Relaxed structures: HfZrTi2W8

One point defect at a time was put into HfZrTi2W8: Ti vacancy (next to 1 Hf, 3 Ti and 12 W); Ti vacancy (next to 3 Ti, 12 W and 1 Zr); W-on-Ti antisite (next to 3 Ti, 12 W and 1 Zr). The perfect cell has 36 atoms. Its lattice was held, and the atoms relaxed.

A neutral Ti vacancy (next to 1 Hf, 3 Ti and 12 W) in HfZrTi2W8 (P3m1), 36-atom cell, relaxed in PBE:
{"group": "P31m", "cell": {"a": 9.323, "c": 8.613}, "sites": [["Hf", "1a", 0, 0, 0.9399], ["Hf", "2b", "1/3", "2/3", 0.9371], ["Ti", "2b", "1/3", "2/3", 0.5578], ["Ti", "3c", 0, 0.662, 0.4409], ["W", "3c", 0, 0.1629, 0.2528], ["W", "3c", 0, 0.3317, 0.5003], ["W", "3c", 0, 0.334, 0.0003], ["W", "3c", 0, 0.5035, 0.7439], ["W", "6d", 0.1637, 0.8291, 0.7462], ["W", "6d", 0.1699, 0.5038, 0.255], ["Zr", "3c", 0, 0.666, 0.0634]]}

A neutral Ti vacancy (next to 3 Ti, 12 W and 1 Zr) in HfZrTi2W8 (P3m1), 36-atom cell, relaxed in PBE:
{"group": "P31m", "cell": {"a": 9.323, "c": 8.613}, "sites": [["Hf", "3c", 0, 0.3341, 0.9358], ["Ti", "2b", "1/3", "2/3", 0.4425], ["Ti", "3c", 0, 0.338, 0.5595], ["W", "3c", 0, 0.4964, 0.2561], ["W", "3c", 0, 0.666, 0.9999], ["W", "3c", 0, 0.6684, 0.5], ["W", "3c", 0, 0.837, 0.7474], ["W", "6d", 0.1637, 0.3347, 0.2538], ["W", "6d", 0.1698, 0.6661, 0.7449], ["Zr", "1a", 0, 0, 0.06], ["Zr", "2b", "1/3", "2/3", 0.062]]}

A neutral W-on-Ti antisite (next to 3 Ti, 12 W and 1 Zr) in HfZrTi2W8 (P3m1), 36-atom cell, relaxed in PBE:
{"group": "P31m", "cell": {"a": 9.323, "c": 8.613}, "sites": [["Hf", "3c", 0, 0.333, 0.9371], ["Ti", "2b", "1/3", "2/3", 0.4428], ["Ti", "3c", 0, 0.3342, 0.5577], ["W", "1a", 0, 0, 0.4449], ["W", "3c", 0, 0.4964, 0.2549], ["W", "3c", 0, 0.667, 0.0002], ["W", "3c", 0, 0.6674, 0.4999], ["W", "3c", 0, 0.837, 0.7443], ["W", "6d", 0.1629, 0.3325, 0.2549], ["W", "6d", 0.1699, 0.667, 0.7452], ["Zr", "1a", 0, 0, 0.0614], ["Zr", "2b", "1/3", "2/3", 0.0628]]}
